Ba3Sr3As4P2 (P-62m)

The starting structure is a calculated one from the Open Quantum Materials Database.

Structure relaxed by r2SCAN in our DFT code. Also run on that structure: the hybrid HSE06 (VASP). Relaxed separately: PBEsol (our DFT code) and the machine-learned potential MACE-MPA-0.

Computing times, on virtual CPUs of a shared AMD EPYC server
Method | k-points | One run
r2SCAN (our DFT code) | 5×5×5 | 2.3 min on 1 CPU
r2SCAN (VASP) | 5×5×5 | not given
PBEsol (our DFT code) | 5×5×5 | 81 s on 1 CPU
r2SCAN+SOC (our DFT code) | 5×5×5 | 2.8 min on 4 CPUs
TASK (VASP) | 5×5×5 | not given
HSE06 (VASP) | 3×3×3 | not given
HISS (our DFT code) | 5×5×5 | 2.1 min on 8 CPUs
MACE-MPA-0 | n/a | under 1 s on 1 CPU
One run is the wall time to compute the 12-atom cell from scratch, at fixed geometry with those k-points, plus any analysis of its bands, orbitals and charges, which differs between methods.

The formation energy's elemental references include orthorhombic P.

{"space_group": "P-62m (No. 189)", "abc_angstrom": [8.412, 8.412, 6.419], "angles": [90, 90, 120], "sites": [["P", "2e", 0, 0, 0.1803], ["As", "4h", 0.3333, 0.6667, 0.3053], ["Sr", "3g", 0, 0.6971, 0.5], ["Ba", "3f", 0, 0.3562, 0]]}

Ba has 4 As at 3.35 and 2 P at 3.21 Å; Sr has 4 As at 3.19 and 2 P at 3.27 Å.

Property | Method and value
Band gap (eV) | r2SCAN gives 0.61, HSE06 gives 0.96, PBEsol gives 0.26
Formation energy (eV/atom) | r2SCAN gives −1.278, PBEsol gives −1.069, MACE-MPA-0 gives −1.044
Volume per atom (Å³) | r2SCAN gives 32.78, PBEsol gives 31.49, MACE-MPA-0 gives 32.88
Bulk modulus (GPa) | PBEsol gives 42, MACE-MPA-0 gives 34
Harmonic-mean electron mass (m_e) | r2SCAN gives 0.291
Harmonic-mean hole mass (m_e) | r2SCAN gives 0.68

In r2SCAN the gap is indirect; the valence edge is mainly As p. The hybrid HISS in our DFT code disagrees on the band gap, giving 1.22 eV. TASK in the program VASP disagrees on the band gap, giving 1.22 eV.

At 0 K, PBEsol finds no imaginary vibration at the zone centre.